Relaxed structures: TlFeS2

Films of TlFeS2 with (100) faces were cut to different thicknesses. Each has the bulk's composition, and bare surfaces. The in-plane lattice was held at the bulk's, and all atoms relaxed.

TlFeS2 (C2/m), not the ground state, relaxed in r2SCAN+rVV10 (doubtful):
{"group": "C2/m", "cell": {"a": 11.344, "b": 5.041, "c": 6.667, "beta": 116.9}, "sites": [["Fe", "4g", 0, 0.249, 0], ["S", "4i", 0.0348, 0.5, 0.2747], ["S", "4i", 0.1637, 0, 0.0734], ["Tl", "4i", 0.1756, 0, 0.6308]]}

The (100) surface of TlFeS2 (C2/m), 5.0 Å film, spin-polarized, relaxed in r2SCAN:
8
Lattice="5.0589 0 0 0 6.7789 0 0 0 16.5744" pbc="T T F"
Tl 2.529 1.433 6.523
S 2.529 4.389 6.487
S 0 2.359 8.214
Fe 1.276 4.153 8.287
Fe 3.782 4.153 8.287
S 0 5.947 8.361
Tl 2.529 0.094 10.052
S 2.529 3.917 10.087

The (100) surface of TlFeS2 (C2/m), 5.0 Å film, spin-polarized, relaxed in PBEsol:
8
Lattice="5.0105 0 0 0 6.5783 0 0 0 16.5744" pbc="T T F"
S 2.505 4.16 6.58
Tl 2.505 1.314 6.668
S 0 2.345 8.229
Fe 1.261 4.03 8.287
Fe 3.749 4.03 8.287
S 0 5.715 8.346
Tl 2.505 0.168 9.907
S 2.505 3.901 9.995

The (100) surface of TlFeS2 (C2/m), 5.0 Å film, spin-polarized, relaxed in r2SCAN+rVV10:
8
Lattice="5.0408 0 0 0 6.6676 0 0 0 16.5744" pbc="T T F"
Tl 2.52 1.345 6.524
S 2.52 4.327 6.484
S 0 2.296 8.176
Fe 1.274 4.085 8.287
Fe 3.767 4.085 8.287
S 0 5.874 8.399
Tl 2.52 0.157 10.051
S 2.52 3.842 10.09

The (100) surface of TlFeS2 (C2/m), 10.1 Å film, not the ground state, relaxed in r2SCAN (doubtful):
16
Lattice="5.0589 0 0 0 6.7789 0 0 0 21.6072" pbc="T T F"
Tl 2.529 1.5 6.421
S 2.529 4.393 6.572
S 0 2.388 7.984
Fe 1.272 4.075 8.244
Fe 3.787 4.075 8.244
S 0 5.716 8.55
S 2.529 3.781 9.914
Tl 2.529 0.746 10.074
Tl 0 4.934 11.533
S 0 1.899 11.693
S 2.529 6.743 13.057
Fe 1.257 1.605 13.363
Fe 3.801 1.605 13.363
S 2.529 3.292 13.623
S 0 1.287 15.035
Tl 0 4.18 15.187

The (100) surface of TlFeS2 (C2/m), 10.1 Å film, not the ground state, relaxed in PBEsol (doubtful):
16
Lattice="5.0105 0 0 0 6.5783 0 0 0 21.6072" pbc="T T F"
Tl 2.505 1.354 6.578
S 2.505 4.239 6.632
S 0 2.258 8.081
Fe 1.261 3.941 8.306
Fe 3.749 3.941 8.306
S 0 5.591 8.588
S 2.505 3.66 9.978
Tl 2.505 0.666 10.107
Tl 0 4.846 11.5
S 0 1.852 11.629
S 2.505 6.499 13.019
Fe 1.244 1.571 13.301
Fe 3.767 1.571 13.301
S 2.505 3.254 13.526
S 0 1.273 14.975
Tl 0 4.158 15.029

The (100) surface of TlFeS2 (C2/m), 10.1 Å film, not the ground state, relaxed in r2SCAN+rVV10 (doubtful):
16
Lattice="5.0408 0 0 0 6.6676 0 0 0 21.6072" pbc="T T F"
S 2.52 4.093 6.544
Tl 2.52 1.123 6.629
S 0 2.223 8.099
Fe 1.267 3.915 8.23
Fe 3.774 3.915 8.23
S 0 5.578 8.417
S 2.52 3.727 9.922
Tl 2.52 0.702 10.181
Tl 0 4.885 11.427
S 0 1.859 11.685
S 2.52 0.008 13.19
Fe 1.253 1.671 13.377
Fe 3.788 1.671 13.377
S 2.52 3.364 13.509
Tl 0 4.463 14.979
S 0 1.494 15.064

The (100) surface of TlFeS2 (C2/m), 15.1 Å film, not the ground state, relaxed in r2SCAN (doubtful):
24
Lattice="5.0589 0 0 0 6.7789 0 0 0 26.6401" pbc="T T F"
Tl 2.529 1.511 6.359
S 2.529 4.4 6.519
S 0 2.396 7.935
Fe 1.272 4.083 8.19
Fe 3.787 4.083 8.19
S 0 5.724 8.491
S 2.529 3.794 9.866
Tl 2.529 0.764 9.977
Tl 0 4.936 11.462
S 0 1.912 11.675
S 2.529 6.664 12.923
Fe 1.26 1.527 13.32
Fe 3.799 1.527 13.32
S 2.529 3.169 13.717
S 0 1.142 14.966
Tl 0 4.897 15.179
Tl 2.529 2.29 16.663
S 2.529 6.039 16.774
S 0 4.109 18.149
Fe 1.272 5.75 18.45
Fe 3.787 5.75 18.45
S 0 0.658 18.706
S 2.529 5.433 20.121
Tl 2.529 1.543 20.281

The (100) surface of TlFeS2 (C2/m), 15.1 Å film, not the ground state, relaxed in PBEsol (doubtful):
24
Lattice="5.0105 0 0 0 6.5783 0 0 0 26.6401" pbc="T T F"
Tl 2.505 1.406 6.554
S 2.505 4.283 6.644
S 0 2.284 8.075
Fe 1.262 3.967 8.314
Fe 3.749 3.967 8.314
S 0 5.614 8.608
S 2.505 3.681 9.99
Tl 2.505 0.697 10.054
Tl 0 4.85 11.505
S 0 1.863 11.675
S 2.505 6.416 12.939
Fe 1.247 1.482 13.32
Fe 3.763 1.482 13.32
S 2.505 3.126 13.701
S 0 1.1 14.965
Tl 0 4.692 15.135
Tl 2.505 2.266 16.587
S 2.505 5.861 16.651
S 0 3.928 18.032
Fe 1.262 5.575 18.326
Fe 3.749 5.575 18.326
S 0 0.68 18.566
S 2.505 5.258 19.996
Tl 2.505 1.558 20.086

The (100) surface of TlFeS2 (C2/m), 15.1 Å film, not the ground state, relaxed in r2SCAN+rVV10 (doubtful):
24
Lattice="5.0408 0 0 0 6.6676 0 0 0 26.6401" pbc="T T F"
Tl 2.52 1.392 6.507
S 2.52 4.315 6.592
S 0 2.339 8.034
Fe 1.269 4.024 8.267
Fe 3.772 4.024 8.267
S 0 5.671 8.552
S 2.52 3.748 9.946
Tl 2.52 0.72 10.021
Tl 0 4.886 11.514
S 0 1.873 11.671
S 2.52 6.524 12.943
Fe 1.255 1.502 13.32
Fe 3.786 1.502 13.32
S 2.52 3.148 13.697
S 0 1.131 14.969
Tl 0 4.786 15.126
Tl 2.52 2.284 16.62
S 2.52 5.923 16.694
S 0 4.001 18.088
Fe 1.269 5.647 18.373
Fe 3.772 5.647 18.373
S 0 0.664 18.606
S 2.52 5.356 20.048
Tl 2.52 1.612 20.133
